Trigonal RuMoCSi from first principles

This crystal was built from WMoCSi (P3m1; itself made from MoC by substitution) by replacing W by Ru.

PBEsol: plane-wave DFT (our DFT code), gave the structure
MACE-MPA-0: machine-learned potential, relaxed for itself

Computing times, on virtual CPUs of a shared Intel Xeon (Granite Rapids) server
Method | k-points | One run
PBEsol (our DFT code) | 13×13×5 | 20 s on 1 CPU
r2SCAN (our DFT code) | 13×13×5 | 23 s on 1 CPU
MACE-MPA-0 | n/a | under 1 s on 1 CPU
One run is the wall time to compute the 4-atom cell from scratch, at fixed geometry with those k-points, plus any analysis of its bands, orbitals and charges, which differs between methods.

The formation energy's elemental references include diamond-cubic C. The plasma energy is the unscreened one, from the bands' slopes on the Fermi surface, which was sampled on a fine grid of its own, and not on the k-mesh. It is not the plasmon's energy, which is shifted by transitions between bands. Among metals that have been measured, Drude fits to optical data mostly come within 10% of such values for simple and noble metals. They are up to about 40% lower for transition metals and their compounds, and lower still for strongly correlated ones. The mean over directions is a root mean square. The product ρλ of resistivity and mean free path follows from the Fermi surface alone, which was sampled on a fine grid of its own, and not on the k-mesh. It assumes one mean free path λ for all electrons, and gives neither ρ nor λ by itself. The smaller it is, the less resistivity a thin film's or wire's surfaces add. As a guide to real films it is rough: among metals that have been measured, fits to resistivity against thickness match it for some, and are larger for most, at times tenfold. The mean over directions is a harmonic one, and can be far from the value in any one direction: here the values in the basal plane and along c differ by a factor of up to 2.3.

The crystal is trigonal (P3m1). Its primitive cell in POSCAR format:
RuMoCSi
1.0
2.898 0 0
-1.449 2.5098 0
0 0 6.5082
C Si Mo Ru
1 1 1 1
Direct
0.3333 0.6667 0.2503
0.3333 0.6667 0.7619
0 0 0.4547
0 0 0.0331

At 0 K, PBEsol finds an imaginary vibration in a supercell of 72 atoms, which may only come from too few k-points, though PBEsol in the program Quantum ESPRESSO finds no imaginary vibration at the zone centre.

Property | Method and value
Formation energy (eV/atom) | PBEsol gives −0.023, MACE-MPA-0 gives −0.086
Volume per atom (Å³) | PBEsol gives 11.83, MACE-MPA-0 gives 11.92
Drude plasma energy (mean over directions), in eV | PBEsol gives 3.90
Resistivity times mean free path, ρλ (mean over directions), in 10⁻¹⁶ Ω m² | PBEsol gives 10.2

It has no band gap in PBEsol, and the states at the Fermi level are mainly Mo d and Ru d.